Relaxed structures: FeNi3B2

Films of FeNi3B2 with (110) faces were cut to different thicknesses. Each has the bulk's composition, and bare surfaces. Indices refer to the conventional cell of the ordered crystal (Fmm2). On the tetragonal axes of the simpler crystal in which Fe and Ni aren't told apart, (110) is of the type {112}. The in-plane lattice was held at the bulk's, and all atoms relaxed.

The (110) surface of FeNi3B2 (Fmm2), 3.6 Å film, spin-polarized, relaxed in PBE (VASP):
12
Lattice="4.1416 0 0 0 7.0695 0 0 0 16.036" pbc="T T F"
Ni 2.208 3.544 6.747
Ni 1.058 1.279 7.048
Fe 1.057 5.818 7.038
B 3.154 1.885 7.265
B 3.177 5.154 7.29
Ni 3.083 7.063 7.941
Ni 0.136 3.528 8.095
B 0.042 1.62 8.746
B 0.065 5.419 8.771
Fe 2.163 2.284 8.998
Ni 2.161 4.814 8.988
Ni 1.012 0.009 9.289

The (110) surface of FeNi3B2 (Fmm2), 5.4 Å film, spin-polarized, relaxed in PBE (VASP):
18
Lattice="4.1416 0 0 0 7.0695 0 0 0 17.8522" pbc="T T F"
Ni 2.235 3.548 6.62
Ni 1.064 1.232 7.136
Fe 1.079 5.843 7.083
B 3.214 5.213 7.227
B 3.218 1.841 7.253
Ni 0.155 3.535 7.722
Ni 3.171 7.061 8.105
B 0.076 1.731 8.926
Fe 2.146 2.349 8.926
Ni 2.146 4.731 8.926
B 0.076 5.337 8.926
Ni 1.122 7.061 9.747
Ni 4.137 3.535 10.131
B 1.075 1.841 10.599
B 1.079 5.213 10.625
Ni 3.228 1.232 10.716
Fe 3.213 5.843 10.77
Ni 2.057 3.548 11.232

The (110) surface of FeNi3B2 (Fmm2), 7.3 Å film, spin-polarized, relaxed in PBE (VASP):
24
Lattice="4.1416 0 0 0 7.0695 0 0 0 19.6684" pbc="T T F"
Ni 2.203 3.548 6.643
Ni 1.051 1.249 7.126
Fe 1.062 5.831 7.076
B 3.187 1.861 7.252
B 3.175 5.192 7.252
Ni 0.133 3.54 7.764
Ni 3.15 7.064 8.023
B 0.071 1.77 8.903
B 0.044 5.306 8.92
Fe 2.144 2.352 8.959
Ni 2.111 4.709 8.98
Ni 1.093 7.064 9.457
Ni 0.132 3.529 10.211
Ni 3.255 1.174 10.688
B 1.18 1.772 10.748
Fe 3.222 5.887 10.709
B 1.153 5.305 10.765
Ni 2.216 3.529 11.646
Ni 1.091 0.005 11.904
B 2.191 1.658 12.417
B 2.179 5.395 12.417
Ni 0.173 4.784 12.542
Fe 0.163 2.296 12.592
Ni 3.162 0.013 13.026
